Relaxed structures: Ag2BiInS4

In Ag2BiInS4, one In atom in 4 was replaced by Si, Sn or Hg. All runs used one cell of 32 atoms, in which the atoms and the lattice relaxed.

Ag2BiInS4 (Pmn21), relaxed in PBEsol (doubtful: it relaxed to a cell whose proportions differ from the given one's by over 8%):
{"group": "Pmn2_1", "cell": {"a": 8.596, "b": 7.03, "c": 6.691}, "sites": [["Ag", "4b", 0.2481, 0.8113, 0.9988], ["Bi", "2a", 0, 0.6787, 0.4863], ["In", "2a", 0, 0.3201, 0.9945], ["S", "2a", 0, 0.3183, 0.3672], ["S", "2a", 0, 0.6569, 0.8867], ["S", "4b", 0.2293, 0.1503, 0.8676]]}

Si substituting for In in Ag2BiInS4 (Pmn21), 1 in 4, relaxed in r2SCAN:
32
Lattice="0 6.808 6.5633 0 -6.9325 6.6878 8.8838 0.0622 -6.6255" pbc="T T T"
Ag 6.791 1.474 -3.336
S 6.58 -0.995 -2.558
Ag 6.549 -1.355 0.023
Ag 2.108 -1.166 0.091
Bi 4.452 1.995 0.068
S 7.141 -5.543 0.833
S 4.347 -2.358 0.832
S 6.913 1.096 0.825
S 1.743 1.327 0.771
Ag 6.593 1.204 3.329
Ag 2.093 1.412 3.289
In 4.547 4.618 3.295
In 4.337 -2.253 3.357
Bi 0 -2.464 3.767
S 2.304 -1.057 4.067
S 4.405 2.248 4.09
S 4.479 -4.622 4.153
S 6.366 -1.207 4.219
S 0 2.489 4.231
S 2.517 5.663 4.157
Si 0 -4.737 6.603
Ag 2.335 -1.417 6.649
Ag 6.776 -1.228 6.717
Bi 4.432 1.933 6.694
In 0 2.328 6.713
S 0 -2.616 6.86
S 4.536 -2.42 7.458
S 1.971 1.034 7.451
S 0 4.602 7.617
Ag 2.291 1.142 9.955
Bi 0 -1.984 10.09
S 0 1.603 11.066

Si substituting for In in Ag2BiInS4 (Pmn21), 1 in 4, relaxed in PBEsol:
32
Lattice="0 6.6898 6.5674 0 -6.8193 6.6993 8.6981 0.0647 -6.6333" pbc="T T T"
Ag 6.637 1.437 -3.312
S 6.461 -0.973 -2.545
Ag 6.419 -1.288 -0.041
Bi 4.352 1.96 0.032
Ag 2.133 -1.134 0.1
S 4.288 -2.255 0.828
S 6.961 -5.48 0.917
S 6.769 1.049 0.897
S 1.737 1.274 0.851
In 4.29 -2.183 3.34
Ag 2.062 1.372 3.322
In 4.408 4.572 3.274
Ag 6.482 1.202 3.357
Bi 0 -2.489 3.704
S 4.318 2.201 4.048
S 4.38 -4.554 4.114
S 2.237 -1.038 4.088
S 2.358 5.574 4.187
S 6.34 -1.18 4.253
S 0 2.38 4.252
Ag 2.279 -1.353 6.592
Si 0 -4.681 6.659
Ag 6.565 -1.199 6.734
Bi 4.346 1.896 6.665
In 0 2.31 6.744
S 0 -2.546 6.872
S 4.41 -2.32 7.461
S 1.929 0.984 7.53
S 0 4.603 7.576
Bi 0 -2.073 9.895
Ag 2.216 1.138 9.99
S 0 1.492 11.149

Sn substituting for In in Ag2BiInS4 (Pmn21), 1 in 4, spin-polarized, relaxed in r2SCAN:
32
Lattice="0 6.7836 6.6312 0 -6.8732 6.7227 9.0894 0.0448 -6.677" pbc="T T T"
Ag 6.781 1.263 -3.218
S 6.611 -1.171 -2.411
Ag 2.365 -1.231 -0.03
Ag 6.832 -1.369 0.13
Bi 4.602 1.996 0.104
S 7.097 1.122 0.838
S 4.521 -2.311 0.871
S 2.089 1.154 0.922
S 7.001 -5.674 0.968
Bi 0 -1.852 3.222
In 4.584 4.553 3.35
In 4.505 -2.275 3.395
Ag 6.922 1.323 3.378
Ag 2.309 1.218 3.459
S 6.548 -1.138 4.117
S 0 2.187 4.143
S 4.58 2.199 4.136
S 2.542 5.69 4.071
S 4.509 -4.629 4.181
S 2.478 -1.215 4.266
Ag 6.725 -1.276 6.647
Sn 0 -4.741 6.702
In 0 2.204 6.656
Ag 2.258 -1.414 6.807
Bi 4.488 1.951 6.781
S 0 4.614 7.189
S 4.569 -2.355 7.548
S 1.993 1.077 7.515
S 0 -2.398 7.609
Ag 2.168 1.278 10.055
Bi 0 -2.139 10.25
S 0 2.458 10.761

Sn substituting for In in Ag2BiInS4 (Pmn21), 1 in 4, spin-polarized, relaxed in PBEsol:
32
Lattice="0 6.937 6.7239 0 -6.9127 6.6981 8.657 -0.0121 -6.711" pbc="T T T"
Ag 6.408 1.17 -3.264
S 6.424 -1.185 -2.351
Ag 2.262 -1.221 -0.099
Bi 4.355 2.156 0.11
Ag 6.558 -1.392 0.151
S 4.303 -2.242 0.897
S 6.7 1.042 0.892
S 6.67 -5.881 0.955
S 1.987 1.044 0.968
Bi 0 -1.984 3.049
Ag 6.579 1.435 3.35
In 4.257 -2.225 3.399
Ag 2.249 1.182 3.447
In 4.4 4.7 3.412
S 4.313 -4.589 4.122
S 6.217 -0.965 4.138
S 4.344 2.335 4.135
S 0 2.101 4.159
S 2.44 5.96 4.151
S 2.234 -1.173 4.36
Ag 6.395 -1.209 6.612
In 0 2.17 6.639
Sn 0 -4.646 6.754
Bi 4.302 2.168 6.821
Ag 2.099 -1.38 6.862
S 0 4.607 6.986
S 4.354 -2.23 7.608
S 1.957 1.054 7.603
S 0 -2.37 7.804
Ag 2.078 1.447 10.061
Bi 0 -2.193 10.506
S 0 2.558 10.857

Hg substituting for In in Ag2BiInS4 (Pmn21), 1 in 4, spin-polarized, relaxed in r2SCAN:
32
Lattice="0 7.2801 6.883 0 -7.1375 6.7326 8.4894 -0.0713 -6.8078" pbc="T T T"
Ag 6.23 1.158 -3.422
S 6.296 -1.23 -2.402
Ag 2.136 -1.278 -0.128
Ag 6.394 -1.364 0.147
Bi 4.231 2.349 0.127
S 6.46 -6.153 0.809
S 2.03 1.055 0.884
S 6.516 1.098 0.889
S 4.191 -2.336 0.96
Bi 0 -2.222 3.209
Ag 2.26 1.229 3.386
Ag 6.465 1.493 3.401
In 4.187 -2.279 3.453
In 4.302 4.93 3.529
S 4.234 -4.66 4.17
S 6.13 -0.97 4.164
S 0 2.193 4.225
S 4.255 2.549 4.245
S 2.359 6.239 4.24
S 2.193 -1.159 4.406
Ag 6.354 -1.206 6.68
In 0 2.298 6.699
Hg 0 -4.68 6.932
Bi 4.259 2.421 6.935
Ag 2.096 -1.293 6.955
S 0 4.693 7.277
S 1.973 1.17 7.697
S 4.298 -2.265 7.767
S 0 -2.345 7.911
Ag 2.025 1.565 10.209
Bi 0 -2.287 10.517
S 0 2.721 11.172

Hg substituting for In in Ag2BiInS4 (Pmn21), 1 in 4, spin-polarized, relaxed in PBEsol:
32
Lattice="0 7.2013 6.8279 0 -7.0473 6.6649 8.3464 -0.077 -6.7464" pbc="T T T"
Ag 6.136 1.13 -3.411
S 6.195 -1.191 -2.356
Ag 2.107 -1.281 -0.125
Ag 6.289 -1.359 0.131
Bi 4.146 2.337 0.136
S 6.371 -6.12 0.803
S 1.975 1.004 0.885
S 6.384 1.045 0.915
S 4.125 -2.25 0.954
Bi 0 -2.189 3.153
Ag 2.21 1.207 3.336
In 4.137 -2.235 3.434
Ag 6.33 1.519 3.357
In 4.21 4.889 3.516
S 4.184 -4.626 4.105
S 6.06 -0.897 4.156
S 0 2.102 4.181
S 4.162 2.498 4.187
S 2.286 6.227 4.238
S 2.151 -1.114 4.391
Ag 6.24 -1.204 6.621
In 0 2.238 6.643
Hg 0 -4.601 6.837
Ag 2.058 -1.282 6.878
Bi 4.2 2.414 6.882
S 0 4.645 7.172
S 4.221 -2.173 7.7
S 1.962 1.122 7.661
S 0 -2.295 7.817
Ag 2.016 1.596 10.103
Bi 0 -2.274 10.448
S 0 2.669 11.062
